Relaxed structures: Li2PtGa

In Li2PtGa, every Ga atom was replaced by Cd, In or Sb. Each began in the structure of Li2PtGa, and the atoms and the lattice relaxed within its symmetry.

Li2PtIn (F-43m), relaxed in PBE:
{"group": "F-43m", "cell": {"a": 6.383}, "sites": [["In", "4c", 0.25, 0.25, 0.25], ["Li", "4b", 0, 0, 0.5], ["Li", "4d", 0.25, 0.25, 0.75], ["Pt", "4a", 0, 0, 0]]}

Li2PtSb (F-43m), relaxed in PBE:
{"group": "F-43m", "cell": {"a": 6.361}, "sites": [["Li", "4b", 0, 0, 0.5], ["Li", "4d", 0.25, 0.25, 0.75], ["Pt", "4a", 0, 0, 0], ["Sb", "4c", 0.25, 0.25, 0.25]]}

Li2PtCd (F-43m), held on the lattice of Li2PtGa, relaxed in PBE:
{"group": "F-43m", "cell": {"a": 6.07}, "sites": [["Cd", "4c", 0.25, 0.25, 0.25], ["Li", "4b", 0, 0, 0.5], ["Li", "4d", 0.25, 0.25, 0.75], ["Pt", "4a", 0, 0, 0]]}
